Relaxed structures from a DFT study of In on C's site in C (Fd-3m)

They can include metastable forms, forms that only their symmetry keeps from distorting, and reference structures, such as a clean host or a free molecule. Many lattices were held, and may come from another functional.

A supercell with the defect (63 C and 1 In atoms, charge -1), relaxed in r2SCAN:
64
Lattice="0 0 7.1222 0 -7.1222 0 7.1222 0 0" pbc="T T T"
In 0.446 -6.677 0.445
C 4.007 -6.677 0.445
C 2.271 -4.851 0.413
C 0.445 -3.116 0.445
C 4.007 -3.116 0.445
C 5.742 -1.381 0.413
C 5.742 -4.851 0.477
C 2.271 -1.381 0.477
C 3.12 -5.789 1.333
C 1.334 -4.002 1.333
C 4.867 -3.976 1.327
C 3.146 -2.256 1.327
C 6.679 -2.23 1.333
C 4.893 -0.443 1.333
C 6.479 -5.589 1.533
C 1.534 -0.643 1.534
C 3.998 -4.895 2.227
C 2.228 -3.125 2.227
C 5.785 -3.107 2.227
C 4.015 -1.337 2.227
C 2.271 -6.709 2.271
C 5.742 -6.645 2.271
C 0.414 -4.851 2.271
C 0.477 -1.381 2.271
C 1.334 -5.789 3.12
C 4.867 -5.795 3.146
C 3.113 -4.01 3.112
C 6.686 -3.976 3.146
C 1.327 -2.256 3.146
C 4.9 -2.222 3.112
C 3.146 -0.437 3.146
C 6.679 -0.443 3.12
C 0.445 -6.677 4.006
C 4.007 -6.677 4.006
C 2.228 -4.895 3.997
C 5.785 -4.895 4.015
C 0.445 -3.116 4.006
C 4.007 -3.116 4.006
C 2.228 -1.337 4.015
C 5.785 -1.337 3.997
C 3.146 -5.795 4.866
C 6.679 -5.789 4.892
C 1.327 -3.976 4.866
C 4.9 -4.01 4.9
C 6.686 -2.256 4.866
C 3.113 -2.222 4.9
C 1.334 -0.443 4.892
C 4.867 -0.437 4.866
C 5.742 -6.709 5.742
C 2.271 -6.645 5.742
C 0.477 -4.851 5.742
C 0.414 -1.381 5.742
C 4.015 -4.895 5.785
C 2.228 -3.107 5.785
C 5.785 -3.125 5.785
C 3.998 -1.337 5.785
C 1.534 -5.589 6.479
C 6.479 -0.643 6.479
C 4.893 -5.789 6.679
C 3.146 -3.976 6.685
C 6.679 -4.002 6.679
C 4.867 -2.256 6.685
C 1.334 -2.23 6.679
C 3.12 -0.443 6.679

A supercell with the defect (215 C and 1 In atoms, charge -1), relaxed in r2SCAN:
216
Lattice="0 0 10.6834 0 -10.6834 0 10.6834 0 0" pbc="T T T"
In 0.445 -10.238 0.446
C 4.014 -10.238 0.445
C 7.56 -10.238 0.445
C 5.787 -8.455 0.445
C 2.28 -8.404 0.412
C 0.445 -6.67 0.445
C 4.03 -6.654 0.441
C 7.544 -6.654 0.449
C 2.229 -4.897 0.445
C 5.787 -4.897 0.445
C 9.345 -4.897 0.445
C 0.445 -3.124 0.445
C 4.03 -3.14 0.449
C 7.544 -3.14 0.441
C 9.294 -1.39 0.412
C 5.787 -1.338 0.445
C 9.294 -8.404 0.478
C 2.279 -1.389 0.478
C 3.128 -9.349 1.334
C 6.672 -9.345 1.338
C 1.334 -7.555 1.334
C 4.901 -7.562 1.336
C 8.413 -7.523 1.334
C 3.122 -5.783 1.336
C 6.667 -5.776 1.335
C 10.235 -5.781 1.338
C 1.338 -4.012 1.339
C 4.907 -4.017 1.335
C 8.452 -4.01 1.336
C 3.161 -2.271 1.334
C 6.673 -2.231 1.336
C 10.24 -2.238 1.334
C 4.902 -0.448 1.339
C 8.445 -0.444 1.334
C 10.033 -9.143 1.541
C 1.54 -0.65 1.54
C 5.787 -10.238 2.229
C 4.009 -8.458 2.226
C 7.549 -8.448 2.235
C 2.226 -6.675 2.226
C 5.784 -6.673 2.229
C 9.339 -6.658 2.235
C 0.445 -4.897 2.229
C 4.01 -4.899 2.229
C 7.564 -4.894 2.229
C 2.235 -3.135 2.235
C 5.789 -3.12 2.229
C 9.348 -3.119 2.226
C 4.025 -1.345 2.235
C 7.565 -1.335 2.226
C 2.28 -10.271 2.28
C 9.294 -10.205 2.279
C 0.412 -8.404 2.279
C 0.478 -1.39 2.28
C 1.334 -9.349 3.128
C 4.901 -9.347 3.122
C 3.115 -7.568 3.115
C 6.669 -7.562 3.121
C 1.336 -5.783 3.122
C 4.896 -5.787 3.118
C 8.452 -5.779 3.121
C 3.121 -4.014 3.121
C 6.678 -4.006 3.118
C 10.238 -4.01 3.122
C 4.904 -2.231 3.121
C 8.459 -2.225 3.115
C 6.673 -0.446 3.122
C 10.24 -0.444 3.128
C 8.413 -9.35 3.161
C 10.24 -7.523 3.161
C 1.333 -2.271 3.161
C 3.161 -0.443 3.161
C 0.445 -10.238 4.014
C 4.03 -10.242 4.03
C 7.544 -10.235 4.03
C 2.226 -8.458 4.009
C 5.784 -8.455 4.01
C 9.339 -8.448 4.025
C 0.441 -6.654 4.03
C 4.006 -6.678 4.006
C 7.565 -6.674 4.009
C 2.229 -4.899 4.01
C 5.787 -4.897 4.007
C 9.345 -4.894 4.01
C 0.449 -3.14 4.03
C 4.009 -3.119 4.009
C 7.568 -3.116 4.006
C 2.235 -1.345 4.025
C 5.79 -1.339 4.01
C 9.348 -1.335 4.009
C 3.122 -9.347 4.901
C 6.667 -9.348 4.907
C 10.235 -9.345 4.902
C 1.336 -7.562 4.901
C 4.896 -7.566 4.896
C 8.452 -7.562 4.904
C 3.117 -5.787 4.896
C 6.676 -5.786 4.898
C 10.238 -5.776 4.907
C 1.335 -4.017 4.907
C 4.898 -4.007 4.898
C 8.456 -4.006 4.896
C 3.121 -2.231 4.905
C 6.678 -2.227 4.896
C 10.237 -2.231 4.901
C 1.338 -0.448 4.902
C 4.907 -0.445 4.907
C 8.452 -0.446 4.901
C 2.229 -10.238 5.787
C 5.787 -10.238 5.787
C 9.345 -10.238 5.787
C 0.445 -8.455 5.787
C 4.01 -8.455 5.784
C 7.564 -8.455 5.789
C 2.229 -6.673 5.784
C 5.787 -6.676 5.787
C 9.345 -6.673 5.789
C 0.445 -4.897 5.787
C 4.008 -4.897 5.787
C 7.566 -4.897 5.787
C 2.229 -3.12 5.789
C 5.787 -3.117 5.787
C 9.345 -3.12 5.784
C 0.445 -1.338 5.787
C 4.01 -1.339 5.789
C 7.564 -1.339 5.784
C 1.338 -9.345 6.672
C 4.907 -9.348 6.667
C 8.452 -9.347 6.673
C 3.121 -7.562 6.669
C 6.678 -7.566 6.678
C 10.238 -7.562 6.673
C 1.335 -5.776 6.667
C 4.898 -5.786 6.676
C 8.456 -5.787 6.678
C 3.117 -4.005 6.678
C 6.676 -4.007 6.676
C 10.238 -4.017 6.667
C 1.336 -2.231 6.673
C 4.896 -2.227 6.678
C 8.452 -2.231 6.669
C 3.122 -0.446 6.673
C 6.666 -0.445 6.667
C 10.235 -0.448 6.672
C 4.03 -10.234 7.544
C 7.544 -10.242 7.544
C 2.235 -8.448 7.548
C 0.449 -6.654 7.544
C 0.441 -3.14 7.544
C 9.339 -1.345 7.548
C 0.445 -10.238 7.56
C 5.789 -8.455 7.563
C 9.348 -8.458 7.565
C 4.009 -6.674 7.564
C 7.568 -6.678 7.568
C 2.229 -4.894 7.563
C 5.787 -4.897 7.566
C 9.345 -4.899 7.563
C 4.006 -3.116 7.568
C 7.564 -3.119 7.564
C 2.226 -1.335 7.565
C 5.784 -1.339 7.563
C 3.161 -9.35 8.413
C 10.24 -9.349 8.446
C 1.333 -7.522 8.413
C 10.24 -2.271 8.413
C 1.334 -0.443 8.446
C 8.412 -0.443 8.413
C 6.673 -9.347 8.452
C 4.904 -7.562 8.453
C 8.459 -7.568 8.459
C 3.121 -5.779 8.453
C 6.678 -5.787 8.456
C 10.237 -5.783 8.452
C 1.336 -4.01 8.452
C 4.896 -4.005 8.456
C 8.452 -4.014 8.453
C 3.115 -2.224 8.459
C 6.669 -2.231 8.453
C 4.9 -0.446 8.452
C 9.294 -10.271 9.294
C 2.279 -10.206 9.294
C 5.787 -10.238 9.345
C 7.565 -8.458 9.348
C 0.478 -8.404 9.294
C 4.025 -8.448 9.338
C 2.235 -6.658 9.338
C 5.79 -6.673 9.345
C 9.348 -6.675 9.348
C 0.445 -4.897 9.345
C 4.01 -4.894 9.345
C 7.564 -4.899 9.345
C 2.226 -3.119 9.348
C 5.784 -3.12 9.345
C 9.339 -3.135 9.338
C 0.413 -1.389 9.294
C 4.009 -1.335 9.348
C 7.549 -1.345 9.338
C 1.54 -9.144 10.034
C 10.034 -0.65 10.034
C 4.902 -9.345 10.235
C 8.445 -9.349 10.24
C 6.673 -7.562 10.238
C 10.24 -7.555 10.24
C 3.161 -7.522 10.24
C 1.338 -5.781 10.235
C 4.907 -5.776 10.238
C 8.452 -5.783 10.238
C 3.122 -4.01 10.238
C 6.666 -4.017 10.238
C 10.235 -4.012 10.235
C 8.412 -2.271 10.24
C 1.334 -2.237 10.24
C 4.9 -2.231 10.238
C 3.128 -0.443 10.24
C 6.671 -0.448 10.235

A supercell with the defect (63 C and 1 In atoms, charge -1), relaxed in HSE06 with r2SCAN's correction to the forces for the k-mesh:
64
Lattice="0 0 7.0868 0 -7.0868 0 7.0868 0 0" pbc="T T T"
In 0.444 -6.645 0.442
C 3.987 -6.645 0.442
C 2.261 -4.827 0.413
C 0.444 -3.101 0.442
C 3.987 -3.101 0.442
C 5.713 -1.375 0.413
C 5.713 -4.827 0.471
C 2.261 -1.376 0.471
C 3.103 -5.759 1.328
C 1.326 -3.982 1.328
C 4.841 -3.955 1.322
C 3.13 -2.244 1.322
C 6.645 -2.217 1.328
C 4.868 -0.44 1.328
C 6.444 -5.559 1.528
C 1.527 -0.641 1.528
C 3.979 -4.871 2.216
C 2.217 -3.109 2.216
C 5.757 -3.093 2.216
C 3.995 -1.331 2.216
C 2.261 -6.674 2.26
C 5.713 -6.616 2.26
C 0.415 -4.827 2.26
C 0.473 -1.375 2.26
C 1.326 -5.759 3.105
C 4.841 -5.765 3.131
C 3.097 -3.988 3.098
C 6.65 -3.955 3.131
C 1.32 -2.244 3.131
C 4.874 -2.211 3.098
C 3.13 -0.435 3.131
C 6.645 -0.44 3.105
C 0.444 -6.645 3.985
C 3.987 -6.645 3.986
C 2.217 -4.871 3.978
C 5.757 -4.871 3.993
C 0.444 -3.101 3.986
C 3.987 -3.101 3.985
C 2.217 -1.331 3.993
C 5.757 -1.331 3.978
C 3.13 -5.764 4.843
C 1.32 -3.955 4.843
C 6.65 -2.244 4.843
C 4.841 -0.435 4.843
C 6.645 -5.759 4.869
C 4.874 -3.988 4.876
C 3.097 -2.211 4.876
C 1.326 -0.441 4.869
C 5.713 -6.674 5.711
C 2.261 -6.616 5.711
C 0.473 -4.827 5.711
C 0.415 -1.376 5.711
C 3.995 -4.871 5.755
C 2.217 -3.093 5.755
C 5.757 -3.109 5.755
C 3.979 -1.331 5.755
C 1.527 -5.559 6.446
C 6.445 -0.641 6.446
C 4.868 -5.759 6.646
C 6.645 -3.982 6.646
C 1.326 -2.218 6.646
C 3.103 -0.441 6.646
C 3.13 -3.955 6.652
C 4.841 -2.244 6.652

A supercell with the defect (63 C and 1 In atoms, charge -1), relaxed in PBEsol with r2SCAN's correction to the forces for the k-mesh:
64
Lattice="0 0 7.1099 0 -7.1099 0 7.1099 0 0" pbc="T T T"
In 0.445 -6.666 0.444
C 4 -6.666 0.443
C 2.268 -4.843 0.415
C 0.445 -3.111 0.443
C 4 -3.111 0.444
C 5.732 -1.379 0.415
C 5.732 -4.844 0.472
C 2.268 -1.379 0.472
C 3.113 -5.777 1.332
C 1.331 -3.995 1.332
C 4.857 -3.968 1.327
C 3.14 -2.251 1.327
C 6.666 -2.225 1.332
C 4.884 -0.442 1.332
C 6.465 -5.576 1.534
C 1.532 -0.643 1.534
C 3.992 -4.887 2.223
C 2.224 -3.12 2.223
C 5.776 -3.103 2.223
C 4.008 -1.336 2.223
C 2.268 -6.695 2.267
C 5.732 -6.638 2.266
C 0.417 -4.844 2.266
C 0.474 -1.38 2.267
C 1.331 -5.778 3.115
C 4.857 -5.783 3.142
C 3.107 -4.001 3.109
C 6.672 -3.968 3.142
C 1.325 -2.251 3.142
C 4.89 -2.218 3.109
C 3.14 -0.436 3.142
C 6.666 -0.442 3.115
C 0.445 -6.666 3.998
C 4 -6.666 3.999
C 2.224 -4.887 3.99
C 5.776 -4.887 4.007
C 0.445 -3.111 3.999
C 4 -3.111 3.998
C 2.224 -1.336 4.007
C 5.776 -1.336 3.99
C 3.14 -5.783 4.859
C 6.666 -5.777 4.885
C 1.325 -3.968 4.859
C 4.89 -4.001 4.892
C 6.672 -2.251 4.859
C 3.107 -2.218 4.892
C 1.331 -0.442 4.885
C 4.857 -0.436 4.859
C 5.732 -6.695 5.73
C 2.268 -6.638 5.731
C 0.474 -4.843 5.73
C 0.416 -1.379 5.731
C 4.008 -4.887 5.774
C 2.224 -3.103 5.774
C 5.776 -3.12 5.774
C 3.992 -1.336 5.774
C 1.532 -5.576 6.467
C 6.465 -0.643 6.467
C 4.884 -5.778 6.668
C 3.14 -3.968 6.674
C 6.666 -3.995 6.668
C 4.857 -2.251 6.674
C 1.331 -2.225 6.668
C 3.113 -0.442 6.668
